Relaxed structures: HfFeCo4

One point defect at a time was put into HfFeCo4: Fe-on-Hf antisite; Co-on-Hf antisite; H interstitial. The perfect cell has 24 atoms. Its lattice was held, and the atoms relaxed.

HfFeCo4 (F-43m), spin-polarized, relaxed in r2SCAN+rVV10:
{"group": "F-43m", "cell": {"a": 6.686}, "sites": [["Co", "16e", 0.1248, 0.1248, 0.3752], ["Fe", "4d", 0.25, 0.25, 0.75], ["Hf", "4a", 0, 0, 0]]}

A neutral Fe-on-Hf antisite in HfFeCo4 (F-43m), 24-atom cell, spin-polarized, relaxed in r2SCAN:
{"group": "P-43m", "cell": {"a": 6.708}, "sites": [["Co", "4e", 0.3746, 0.3746, 0.3746], ["Co", "12i", 0.1222, 0.1222, 0.3704], ["Fe", "1a", 0, 0, 0], ["Fe", "4e", 0.2391, 0.2391, 0.7609], ["Hf", "3c", 0, 0.5, 0.5]]}

A neutral Fe-on-Hf antisite in HfFeCo4 (F-43m), 24-atom cell, spin-polarized, relaxed in PBEsol:
{"group": "P-43m", "cell": {"a": 6.624}, "sites": [["Co", "4e", 0.3751, 0.3751, 0.3751], ["Co", "12i", 0.122, 0.122, 0.3706], ["Fe", "1a", 0, 0, 0], ["Fe", "4e", 0.2402, 0.2402, 0.7598], ["Hf", "3c", 0, 0.5, 0.5]]}

A neutral Fe-on-Hf antisite in HfFeCo4 (F-43m), 24-atom cell, spin-polarized, relaxed in r2SCAN+rVV10:
{"group": "P-43m", "cell": {"a": 6.686}, "sites": [["Co", "4e", 0.3747, 0.3747, 0.3747], ["Co", "12i", 0.1221, 0.1221, 0.3704], ["Fe", "1a", 0, 0, 0], ["Fe", "4e", 0.2395, 0.2395, 0.7605], ["Hf", "3c", 0, 0.5, 0.5]]}

A neutral Co-on-Hf antisite in HfFeCo4 (F-43m), 24-atom cell, spin-polarized, relaxed in r2SCAN:
{"group": "P-43m", "cell": {"a": 6.708}, "sites": [["Co", "1a", 0, 0, 0], ["Co", "4e", 0.3749, 0.3749, 0.3749], ["Co", "12i", 0.1219, 0.1219, 0.371], ["Fe", "4e", 0.2299, 0.2299, 0.7701], ["Hf", "3c", 0, 0.5, 0.5]]}

A neutral Co-on-Hf antisite in HfFeCo4 (F-43m), 24-atom cell, spin-polarized, relaxed in PBEsol:
{"group": "P-43m", "cell": {"a": 6.624}, "sites": [["Co", "1a", 0, 0, 0], ["Co", "4e", 0.3753, 0.3753, 0.3753], ["Co", "12i", 0.1216, 0.1216, 0.3699], ["Fe", "4e", 0.2364, 0.2364, 0.7636], ["Hf", "3c", 0, 0.5, 0.5]]}

A neutral Co-on-Hf antisite in HfFeCo4 (F-43m), 24-atom cell, spin-polarized, relaxed in r2SCAN+rVV10:
{"group": "P-43m", "cell": {"a": 6.686}, "sites": [["Co", "1a", 0, 0, 0], ["Co", "4e", 0.375, 0.375, 0.375], ["Co", "12i", 0.1219, 0.1219, 0.3709], ["Fe", "4e", 0.2308, 0.2308, 0.7692], ["Hf", "3c", 0, 0.5, 0.5]]}

A neutral H interstitial in HfFeCo4 (F-43m), 24-atom cell, spin-polarized, relaxed in r2SCAN:
25
Lattice="0 6.7079 0 0 0 6.7079 6.7079 0 0" pbc="T T T"
Hf 0.015 6.703 0.049
Co 2.508 0.857 0.846
Co 0.834 2.535 0.87
Co 5.863 4.192 0.871
Co 4.169 5.868 0.864
Fe 5.013 1.684 1.696
Fe 1.658 4.984 1.696
Co 0.811 0.858 2.543
Co 2.484 2.535 2.52
Co 4.164 4.193 2.519
Co 5.859 5.868 2.525
Hf 3.305 6.703 3.339
Hf 6.649 3.351 3.413
Co 5.848 0.795 4.214
Co 4.128 2.442 4.16
Co 2.483 4.192 4.199
Co 0.829 5.868 4.203
Fe 1.658 1.684 5.049
Fe 5.015 5.243 5.047
H 4.963 3.496 5.098
Co 4.179 0.794 5.883
Co 5.902 2.442 5.934
Co 0.835 4.193 5.898
Co 2.49 5.868 5.893
Hf 3.375 3.349 6.687

A neutral H interstitial in HfFeCo4 (F-43m), 24-atom cell, spin-polarized, relaxed in PBEsol:
25
Lattice="0 6.6237 0 0 0 6.6237 6.6237 0 0" pbc="T T T"
Hf 0.005 6.615 0.04
Co 2.478 0.825 0.833
Co 4.121 5.792 0.841
Co 0.819 2.481 0.855
Co 5.8 4.13 0.862
Fe 4.95 1.663 1.674
Fe 1.638 4.938 1.674
Co 0.798 0.825 2.513
Co 2.457 2.481 2.493
Co 4.099 4.131 2.487
Co 5.78 5.792 2.505
Hf 3.272 6.615 3.307
Hf 6.58 3.315 3.355
Co 4.076 2.423 4.107
Co 2.45 4.13 4.135
Co 5.782 0.809 4.153
Co 0.807 5.792 4.156
Fe 1.638 1.663 4.986
H 4.905 3.486 5.031
Fe 4.954 5.183 4.982
Co 4.118 0.808 5.817
Co 0.825 4.131 5.836
Co 2.47 5.792 5.814
Co 5.829 2.423 5.859
Hf 3.318 3.314 6.618

A neutral H interstitial in HfFeCo4 (F-43m), 24-atom cell, spin-polarized, relaxed in r2SCAN+rVV10:
25
Lattice="0 6.6856 0 0 0 6.6856 6.6856 0 0" pbc="T T T"
Hf 0.013 6.679 0.047
Co 2.5 0.853 0.843
Co 0.831 2.527 0.866
Co 5.843 4.177 0.864
Co 4.153 5.848 0.861
Fe 4.996 1.678 1.69
Fe 1.653 4.972 1.69
Co 0.809 0.854 2.534
Co 2.477 2.527 2.512
Co 4.152 4.178 2.514
Co 5.842 5.848 2.515
Hf 3.296 6.679 3.33
Hf 6.631 3.34 3.398
Co 4.116 2.433 4.145
Co 5.831 0.795 4.198
Co 2.479 4.177 4.185
Co 0.828 5.848 4.187
Fe 1.653 1.678 5.032
Fe 5 5.223 5.028
H 4.933 3.489 5.096
Co 4.164 0.793 5.864
Co 5.884 2.433 5.912
Co 0.829 4.178 5.876
Co 2.482 5.848 5.875
Hf 3.361 3.339 6.668
